Relaxed structures: InGa2Al2Sb5

Biaxial strain was applied to InGa2Al2Sb5 in the (100) plane. Positive strain is tensile. Indices refer to the conventional cell of the ordered crystal (Imm2). On the tetragonal axes of the simpler crystal in which Al and Ga aren't told apart, (100) is of the type {100}. The atoms and the rest of the lattice relaxed, so that the only stress is the imposed one.

InGa2Al2Sb5 (Imm2), -2% biaxial strain in the (100) plane, relaxed in PBEsol (VASP):
{"group": "Imm2", "cell": {"a": 4.313, "b": 4.459, "c": 30.415}, "sites": [["Al", "2a", 0, 0, 0.8043], ["Al", "2a", 0, 0, 0.9994], ["Ga", "2a", 0, 0, 0.4018], ["Ga", "2a", 0, 0, 0.5969], ["In", "2a", 0, 0, 0.2003], ["Sb", "2b", 0, 0.5, 0.0473], ["Sb", "2b", 0, 0.5, 0.2545], ["Sb", "2b", 0, 0.5, 0.4492], ["Sb", "2b", 0, 0.5, 0.6439], ["Sb", "2b", 0, 0.5, 0.8523]]}

InGa2Al2Sb5 (Imm2), -1% biaxial strain in the (100) plane, relaxed in PBEsol (VASP):
{"group": "Imm2", "cell": {"a": 4.357, "b": 4.427, "c": 30.725}, "sites": [["Al", "2b", 0, 0.5, 0.8039], ["Al", "2b", 0, 0.5, 0.9991], ["Ga", "2b", 0, 0.5, 0.4015], ["Ga", "2b", 0, 0.5, 0.5967], ["In", "2b", 0, 0.5, 0.2], ["Sb", "2a", 0, 0, 0.0477], ["Sb", "2a", 0, 0, 0.2548], ["Sb", "2a", 0, 0, 0.4495], ["Sb", "2a", 0, 0, 0.6443], ["Sb", "2a", 0, 0, 0.8526]]}

InGa2Al2Sb5 (Imm2), +1% biaxial strain in the (100) plane, relaxed in PBEsol (VASP):
{"group": "Imm2", "cell": {"a": 4.371, "b": 4.445, "c": 31.346}, "sites": [["Al", "2b", 0, 0.5, 0.0014], ["Al", "2b", 0, 0.5, 0.1966], ["Ga", "2b", 0, 0.5, 0.4037], ["Ga", "2b", 0, 0.5, 0.599], ["In", "2b", 0, 0.5, 0.8006], ["Sb", "2a", 0, 0, 0.05], ["Sb", "2a", 0, 0, 0.2448], ["Sb", "2a", 0, 0, 0.4518], ["Sb", "2a", 0, 0, 0.647], ["Sb", "2a", 0, 0, 0.8551]]}

InGa2Al2Sb5 (Imm2), +2% biaxial strain in the (100) plane, relaxed in PBEsol (VASP):
{"group": "Imm2", "cell": {"a": 4.347, "b": 4.489, "c": 31.656}, "sites": [["Al", "2b", 0, 0.5, 0.0016], ["Al", "2b", 0, 0.5, 0.1969], ["Ga", "2b", 0, 0.5, 0.4039], ["Ga", "2b", 0, 0.5, 0.5992], ["In", "2b", 0, 0.5, 0.8008], ["Sb", "2a", 0, 0, 0.0498], ["Sb", "2a", 0, 0, 0.2446], ["Sb", "2a", 0, 0, 0.4516], ["Sb", "2a", 0, 0, 0.6468], ["Sb", "2a", 0, 0, 0.8549]]}

InGa2Al2Sb5 (Imm2), +2% biaxial strain in the (100) plane, other dimensions held, relaxed in PBEsol (VASP):
{"group": "Imm2", "cell": {"a": 4.397, "b": 4.489, "c": 31.656}, "sites": [["Al", "2b", 0, 0.5, 0.0014], ["Al", "2b", 0, 0.5, 0.1967], ["Ga", "2b", 0, 0.5, 0.4037], ["Ga", "2b", 0, 0.5, 0.599], ["In", "2b", 0, 0.5, 0.8006], ["Sb", "2a", 0, 0, 0.0499], ["Sb", "2a", 0, 0, 0.2448], ["Sb", "2a", 0, 0, 0.4518], ["Sb", "2a", 0, 0, 0.647], ["Sb", "2a", 0, 0, 0.855]]}
